Relaxed structures: IrCo2RuSi4

Hydrostatic pressure was applied to IrCo2RuSi4. The atoms and the lattice relaxed at each pressure.

IrCo2RuSi4 (Pmmm), unstable to distortion according to a learned potential, relaxed in PBEsol (VASP):
{"group": "Pmmm", "cell": {"a": 3.205, "b": 3.828, "c": 7.666}, "sites": [["Co", "2q", 0, 0, 0.2529], ["Ir", "1g", 0, 0.5, 0.5], ["Ru", "1e", 0, 0.5, 0], ["Si", "1b", 0.5, 0, 0], ["Si", "1d", 0.5, 0, 0.5], ["Si", "2t", 0.5, 0.5, 0.2465]]}

IrCo2RuSi4 (Pmmm), at 5 GPa, relaxed in r2SCAN (VASP):
{"group": "Pmmm", "cell": {"a": 3.234, "b": 3.776, "c": 7.562}, "sites": [["Co", "2q", 0, 0, 0.2532], ["Ir", "1g", 0, 0.5, 0.5], ["Ru", "1e", 0, 0.5, 0], ["Si", "1b", 0.5, 0, 0], ["Si", "1d", 0.5, 0, 0.5], ["Si", "2t", 0.5, 0.5, 0.2465]]}

IrCo2RuSi4 (Pmmm), at 5 GPa, relaxed in PBEsol (VASP):
{"group": "Pmmm", "cell": {"a": 3.194, "b": 3.799, "c": 7.603}, "sites": [["Co", "2q", 0, 0, 0.2528], ["Ir", "1g", 0, 0.5, 0.5], ["Ru", "1e", 0, 0.5, 0], ["Si", "1b", 0.5, 0, 0], ["Si", "1d", 0.5, 0, 0.5], ["Si", "2t", 0.5, 0.5, 0.2464]]}

IrCo2RuSi4 (Pmmm), at 10 GPa, relaxed in r2SCAN (VASP):
{"group": "Pmmm", "cell": {"a": 3.216, "b": 3.753, "c": 7.516}, "sites": [["Co", "2q", 0, 0, 0.253], ["Ir", "1g", 0, 0.5, 0.5], ["Ru", "1e", 0, 0.5, 0], ["Si", "1b", 0.5, 0, 0], ["Si", "1d", 0.5, 0, 0.5], ["Si", "2t", 0.5, 0.5, 0.2464]]}

IrCo2RuSi4 (Pmmm), at 10 GPa, relaxed in PBEsol (VASP):
{"group": "Pmmm", "cell": {"a": 3.183, "b": 3.772, "c": 7.545}, "sites": [["Co", "2q", 0, 0, 0.2527], ["Ir", "1g", 0, 0.5, 0.5], ["Ru", "1e", 0, 0.5, 0], ["Si", "1b", 0.5, 0, 0], ["Si", "1d", 0.5, 0, 0.5], ["Si", "2t", 0.5, 0.5, 0.2463]]}

IrCo2RuSi4 (Pmmm), at 15 GPa, relaxed in r2SCAN (VASP):
{"group": "Pmmm", "cell": {"a": 3.2, "b": 3.733, "c": 7.475}, "sites": [["Co", "2q", 0, 0, 0.2528], ["Ir", "1g", 0, 0.5, 0.5], ["Ru", "1e", 0, 0.5, 0], ["Si", "1b", 0.5, 0, 0], ["Si", "1d", 0.5, 0, 0.5], ["Si", "2t", 0.5, 0.5, 0.2464]]}

IrCo2RuSi4 (Pmmm), at 15 GPa, relaxed in PBEsol (VASP):
{"group": "Pmmm", "cell": {"a": 3.172, "b": 3.748, "c": 7.496}, "sites": [["Co", "2q", 0, 0, 0.2526], ["Ir", "1g", 0, 0.5, 0.5], ["Ru", "1e", 0, 0.5, 0], ["Si", "1b", 0.5, 0, 0], ["Si", "1d", 0.5, 0, 0.5], ["Si", "2t", 0.5, 0.5, 0.2463]]}
